Ti2Ni2SnSi (Pmn21)

Ti2Ni2SnSi was built from Ti2Ni2GeSi (Pmn21; itself made from TiNiGe by substitution) by replacing Ge by Sn.

VASP relaxed the cell in PBEsol, with PBE PAW potentials (Si, Ti_sv, Ni, Sn_d), a 500 eV cutoff, Gaussian smearing of 0.1 eV. That geometry also served for r2SCAN (VASP). A copy was also relaxed with the machine-learned potential PET-OMat-S.

Computing times, on virtual CPUs of a shared server
Method | k-points | One run
PBEsol (VASP) | 9×6×5 | 2.4 min on 6 CPUs
r2SCAN (VASP) | 9×6×5 | 4.2 min on 16 CPUs
PET-OMat-S | n/a | under 1 s on 1 CPU
One run is the wall time to compute the 12-atom cell from scratch, at fixed geometry with those k-points, plus any analysis of its bands, orbitals and charges, which differs between methods.

The density of states is a broadened average over interpolated bands, and can be 20% or more from the value at the Fermi level itself. The properties listed below are for a state with no moment on Ni.

data_Ti2Ni2SnSi
_symmetry_space_group_name_H-M 'Pmn21'
_symmetry_Int_Tables_number 31
_cell_length_a 3.773
_cell_length_b 6.517
_cell_length_c 7.087
_cell_angle_alpha 90
_cell_angle_beta 90
_cell_angle_gamma 90
loop_
_atom_site_label
_atom_site_fract_x
_atom_site_fract_y
_atom_site_fract_z
Si1 0 0.006 0.1174
Ti1 0 0.2455 0.6936
Ti2 0 0.7943 0.8066
Ni1 0 0.9058 0.4392
Ni2 0 0.3454 0.0604
Sn1 0 0.505 0.3828

Formation energy (eV/atom): PBEsol gives −0.633, PET-OMat-S gives −0.558
Volume per atom (Å³): PBEsol gives 14.52, PET-OMat-S gives 15.03
Bulk modulus (GPa): PET-OMat-S gives 138
Density of states within 0.4 eV of E_F (states/eV per atom): PBEsol gives 0.63, r2SCAN gives 0.55

It has no band gap in PBEsol, and the states at the Fermi level are mainly Ti d and Ni d.

At 0 K, PET-OMat-S finds no imaginary vibration in a supercell of 48 atoms.